Relaxed structures: AlBN2

Biaxial strain was applied to AlBN2 in the (0001) plane. Positive strain is tensile. The atoms and the rest of the lattice relaxed, so that the only stress is the imposed one.

AlBN2 (P3m1), +3% biaxial strain in the (0001) plane, relaxed in PBEsol (VASP):
{"group": "P3m1", "cell": {"a": 2.937, "c": 4.613}, "sites": [["Al", "1a", 0, 0, 0.5067], ["B", "1b", "1/3", "2/3", 0.9826], ["N", "1a", 0, 0, 0.0964], ["N", "1b", "1/3", "2/3", 0.6543]]}

AlBN2 (P3m1), +4.5% biaxial strain in the (0001) plane, relaxed in PBEsol (VASP):
{"group": "P3m1", "cell": {"a": 2.979, "c": 4.586}, "sites": [["Al", "1a", 0, 0, 0.5093], ["B", "1b", "1/3", "2/3", 0.982], ["N", "1a", 0, 0, 0.0962], ["N", "1b", "1/3", "2/3", 0.6525]]}

AlBN2 (P3m1), +4.5% biaxial strain in the (0001) plane, other dimensions held, relaxed in PBEsol (VASP):
{"group": "P3m1", "cell": {"a": 2.979, "c": 4.665}, "sites": [["Al", "1a", 0, 0, 0.5077], ["B", "1b", "1/3", "2/3", 0.981], ["N", "1a", 0, 0, 0.0969], ["N", "1b", "1/3", "2/3", 0.6544]]}
